Relaxed structures: Ga2Al2N3P

In Ga2Al2N3P, every P atom was replaced by As or Sb. Each began in the structure of Ga2Al2N3P, and the atoms and the lattice relaxed within its symmetry.

Ga2Al2N3P (Cm), relaxed in r2SCAN+rVV10 (VASP):
{"group": "Cm", "cell": {"a": 12.269, "b": 3.314, "c": 5.722, "beta": 117.41}, "sites": [["Al", "2a", 0.0004, 0, 0.3027], ["Al", "2a", 0.2258, 0.5, 0.3991], ["Ga", "2a", 0.0188, 0.5, 0.8766], ["Ga", "2a", 0.2536, 0, 0.9161], ["N", "2a", 0.1762, 0, 0.4978], ["N", "2a", 0.1991, 0.5, 0.0369], ["N", "2a", 0.4435, 0, 0.1162], ["P", "2a", 0.4326, 0.5, 0.6046]]}

Ga2Al2N3P (Cm), relaxed in LDA (SIESTA):
{"group": "Cm", "cell": {"a": 12.232, "b": 3.295, "c": 5.692, "beta": 117.4}, "sites": [["Al", "2a", 0.0002, 0, 0.3025], ["Al", "2a", 0.2257, 0.5, 0.3994], ["Ga", "2a", 0.0195, 0.5, 0.8776], ["Ga", "2a", 0.2537, 0, 0.9154], ["N", "2a", 0.176, 0, 0.4988], ["N", "2a", 0.1997, 0.5, 0.0368], ["N", "2a", 0.4431, 0, 0.1154], ["P", "2a", 0.4321, 0.5, 0.6041]]}

Ga2Al2N3As (Cm), relaxed in r2SCAN (VASP):
{"group": "Cm", "cell": {"a": 12.478, "b": 3.335, "c": 5.823, "beta": 117.21}, "sites": [["Al", "2a", 0.0015, 0, 0.2975], ["Al", "2a", 0.222, 0.5, 0.3967], ["As", "2a", 0.431, 0.5, 0.6006], ["Ga", "2a", 0.0225, 0.5, 0.8866], ["Ga", "2a", 0.2547, 0, 0.9206], ["N", "2a", 0.1739, 0, 0.4922], ["N", "2a", 0.1999, 0.5, 0.0397], ["N", "2a", 0.4445, 0, 0.116]]}

Ga2Al2N3As (Cm), relaxed in PBEsol (VASP):
{"group": "Cm", "cell": {"a": 12.529, "b": 3.315, "c": 5.835, "beta": 117.27}, "sites": [["Al", "2a", 0.0016, 0, 0.2959], ["Al", "2a", 0.2213, 0.5, 0.3971], ["As", "2a", 0.4304, 0.5, 0.5983], ["Ga", "2a", 0.0243, 0.5, 0.8903], ["Ga", "2a", 0.2546, 0, 0.9197], ["N", "2a", 0.1738, 0, 0.4954], ["N", "2a", 0.2002, 0.5, 0.0402], ["N", "2a", 0.4438, 0, 0.1131]]}

Ga2Al2N3As (Cm), relaxed in LDA (SIESTA):
{"group": "Cm", "cell": {"a": 12.456, "b": 3.298, "c": 5.792, "beta": 117.26}, "sites": [["Al", "2a", 0.0014, 0, 0.2965], ["Al", "2a", 0.2217, 0.5, 0.3974], ["As", "2a", 0.4301, 0.5, 0.5981], ["Ga", "2a", 0.0242, 0.5, 0.8899], ["Ga", "2a", 0.2544, 0, 0.9185], ["N", "2a", 0.1737, 0, 0.4951], ["N", "2a", 0.2006, 0.5, 0.0405], ["N", "2a", 0.4438, 0, 0.1139]]}

Ga2Al2N3Sb (Cm), relaxed in PBEsol (VASP):
{"group": "Cm", "cell": {"a": 12.981, "b": 3.243, "c": 6.989, "beta": 114.71}, "sites": [["Al", "2a", 0.0001, 0, 0.729], ["Al", "2a", 0.2883, 0, 0.6428], ["Ga", "2a", 0.2192, 0.5, 0.939], ["Ga", "2a", 0.4722, 0, 0.0763], ["N", "2a", 0.0611, 0.5, 0.885], ["N", "2a", 0.2956, 0, 0.9354], ["N", "2a", 0.3483, 0.5, 0.6309], ["Sb", "2a", 0.065, 0, 0.4116]]}

Ga2Al2N3Sb (Cm), relaxed in r2SCAN+rVV10 (VASP):
{"group": "Cm", "cell": {"a": 12.903, "b": 3.242, "c": 6.905, "beta": 113.55}, "sites": [["Al", "2a", 0.0001, 0, 0.726], ["Al", "2a", 0.2896, 0, 0.6423], ["Ga", "2a", 0.2188, 0.5, 0.9464], ["Ga", "2a", 0.4706, 0, 0.0776], ["N", "2a", 0.0591, 0.5, 0.8823], ["N", "2a", 0.2948, 0, 0.9371], ["N", "2a", 0.349, 0.5, 0.6295], ["Sb", "2a", 0.0679, 0, 0.4087]]}

Ga2Al2N3Sb (Cm), relaxed in LDA (SIESTA):
{"group": "Cm", "cell": {"a": 12.934, "b": 3.221, "c": 6.884, "beta": 114.56}, "sites": [["Al", "2a", 0.2882, 0, 0.6398], ["Al", "2a", 0.4998, 0.5, 0.7273], ["Ga", "2a", 0.2193, 0.5, 0.9436], ["Ga", "2a", 0.4718, 0, 0.0783], ["N", "2a", 0.0604, 0.5, 0.8854], ["N", "2a", 0.2957, 0, 0.9361], ["N", "2a", 0.3481, 0.5, 0.6258], ["Sb", "2a", 0.0667, 0, 0.4137]]}

Ga2Al2N3As (Cm), held on the lattice of Ga2Al2N3P, relaxed in r2SCAN (VASP):
{"group": "Cm", "cell": {"a": 12.298, "b": 3.318, "c": 5.737, "beta": 117.44}, "sites": [["Al", "2a", 0.0002, 0, 0.2964], ["Al", "2a", 0.2213, 0.5, 0.3969], ["As", "2a", 0.4307, 0.5, 0.6022], ["Ga", "2a", 0.0234, 0.5, 0.8867], ["Ga", "2a", 0.2547, 0, 0.9168], ["N", "2a", 0.1741, 0, 0.4951], ["N", "2a", 0.2016, 0.5, 0.0397], ["N", "2a", 0.444, 0, 0.1162]]}

Ga2Al2N3As (Cm), held on the lattice of Ga2Al2N3P, relaxed in PBEsol (VASP):
{"group": "Cm", "cell": {"a": 12.29, "b": 3.318, "c": 5.73, "beta": 117.41}, "sites": [["Al", "2a", 0.2202, 0.5, 0.3973], ["Al", "2a", 0.4998, 0.5, 0.2939], ["As", "2a", 0.4303, 0.5, 0.6017], ["Ga", "2a", 0.0251, 0.5, 0.8892], ["Ga", "2a", 0.2546, 0, 0.9162], ["N", "2a", 0.174, 0, 0.4975], ["N", "2a", 0.2025, 0.5, 0.04], ["N", "2a", 0.4434, 0, 0.1141]]}

Ga2Al2N3As (Cm), held on the lattice of Ga2Al2N3P, relaxed in LDA (SIESTA):
{"group": "Cm", "cell": {"a": 12.228, "b": 3.296, "c": 5.69, "beta": 117.4}, "sites": [["Al", "2a", 0.2208, 0.5, 0.3976], ["Al", "2a", 0.4997, 0.5, 0.2946], ["As", "2a", 0.4301, 0.5, 0.6011], ["Ga", "2a", 0.025, 0.5, 0.8891], ["Ga", "2a", 0.2545, 0, 0.9155], ["N", "2a", 0.1738, 0, 0.4969], ["N", "2a", 0.2028, 0.5, 0.0404], ["N", "2a", 0.4434, 0, 0.1148]]}
